Relaxed structures: Y2RuCoSi2

One point defect at a time was put into Y2RuCoSi2: Si-on-Co antisite; Y vacancy; H interstitial. The perfect cell has 24 atoms. Its lattice was held, and the atoms relaxed.

Y2RuCoSi2 (P-4m2), relaxed in r2SCAN:
{"group": "P-4m2", "cell": {"a": 4.054, "c": 6.637}, "sites": [["Co", "1a", 0, 0, 0], ["Ru", "1b", 0.5, 0.5, 0], ["Si", "2g", 0, 0.5, 0.8116], ["Y", "2g", 0, 0.5, 0.3202]]}

A neutral Si-on-Co antisite in Y2RuCoSi2 (P-4m2), 24-atom cell, relaxed in r2SCAN:
{"group": "I-4m2", "cell": {"a": 8.107, "c": 13.275}, "sites": [["Co", "2a", 0, 0, 0], ["Co", "4f", 0, 0.5, 0.0019], ["Ru", "8g", 0.2461, 0.2461, 0.5], ["Si", "2b", 0, 0, 0.5], ["Si", "8i", 0, 0.251, 0.9065], ["Si", "8i", 0, 0.2615, 0.3968], ["Y", "8i", 0, 0.2424, 0.1612], ["Y", "8i", 0, 0.253, 0.6622]]}

A neutral Si-on-Co antisite in Y2RuCoSi2 (P-4m2), 24-atom cell, relaxed in PBEsol:
{"group": "I-4m2", "cell": {"a": 8.03, "c": 13.2}, "sites": [["Co", "2b", 0, 0, 0.5], ["Co", "4f", 0, 0.5, 0.5018], ["Ru", "8g", 0.2453, 0.2453, 0], ["Si", "2a", 0, 0, 0], ["Si", "8i", 0, 0.2512, 0.4059], ["Si", "8i", 0, 0.2628, 0.8948], ["Y", "8i", 0, 0.242, 0.6626], ["Y", "8i", 0, 0.2523, 0.1636]]}

A neutral Y vacancy in Y2RuCoSi2 (P-4m2), 24-atom cell, relaxed in r2SCAN:
23
Lattice="0 8.1073 0 -8.1073 0 0 4.0537 4.0537 6.6373" pbc="T T T"
Co -4.054 4.062 0.006
Co -4.054 8.099 0.006
Ru -6.138 2.027 0.052
Ru -1.969 2.027 0.052
Si -6.087 4.065 1.237
Si -2.02 4.065 1.237
Si -6.087 8.096 1.237
Si -2.02 8.096 1.237
Y -4.054 2.027 2.083
Y 0 6.081 2.072
Y -4.054 6.081 2.161
Y -1.993 4.069 4.494
Y 1.993 4.069 4.494
Y -1.993 8.092 4.494
Y 1.993 8.092 4.494
Si -4.054 6.081 5.358
Si -4.054 10.134 5.38
Si 0 10.134 5.442
Si 0 6.08 5.486
Co -4.054 4.075 6.629
Co -4.054 8.086 6.629
Ru -2.031 10.134 6.611
Ru 2.031 10.134 6.611

A neutral Y vacancy in Y2RuCoSi2 (P-4m2), 24-atom cell, relaxed in PBEsol:
23
Lattice="0 8.0303 0 -8.0303 0 0 4.0152 4.0152 6.5998" pbc="T T T"
Ru -6.086 2.008 0.045
Ru -1.945 2.008 0.045
Co -4.015 4.025 0.01
Co -4.015 8.02 0.01
Si -6.033 4.022 1.25
Si -1.998 4.022 1.25
Si -6.033 8.023 1.25
Si -1.998 8.023 1.25
Y -4.015 2.008 2.086
Y 0 6.023 2.085
Y -4.015 6.023 2.161
Y -1.974 4.024 4.45
Y 1.974 4.024 4.45
Y -1.974 8.021 4.45
Y 1.974 8.021 4.45
Si -4.015 6.023 5.302
Si -4.015 10.038 5.343
Si 0 6.023 5.445
Si 0 10.038 5.39
Co -4.015 4.039 6.589
Co -4.015 8.007 6.589
Ru -2.01 10.038 6.582
Ru 2.01 10.038 6.582

A neutral H interstitial in Y2RuCoSi2 (P-4m2), 24-atom cell, relaxed in r2SCAN:
{"group": "I-4m2", "cell": {"a": 8.107, "c": 13.275}, "sites": [["Co", "2c", 0, 0.5, 0.25], ["Co", "2d", 0, 0.5, 0.75], ["Co", "4e", 0, 0, 0.2533], ["H", "2a", 0, 0, 0], ["Ru", "8h", 0.2484, 0.2516, 0.75], ["Si", "8i", 0, 0.252, 0.654], ["Si", "8i", 0, 0.2521, 0.1601], ["Y", "8i", 0, 0.2387, 0.9122], ["Y", "8i", 0, 0.2515, 0.4114]]}

A neutral H interstitial in Y2RuCoSi2 (P-4m2), 24-atom cell, relaxed in PBEsol:
{"group": "I-4m2", "cell": {"a": 8.03, "c": 13.2}, "sites": [["Co", "2c", 0, 0.5, 0.25], ["Co", "2d", 0, 0.5, 0.75], ["Co", "4e", 0, 0, 0.253], ["H", "2a", 0, 0, 0], ["Ru", "8h", 0.2483, 0.2517, 0.75], ["Si", "8i", 0, 0.2514, 0.1585], ["Si", "8i", 0, 0.2518, 0.6529], ["Y", "8i", 0, 0.2404, 0.9135], ["Y", "8i", 0, 0.2516, 0.4125]]}
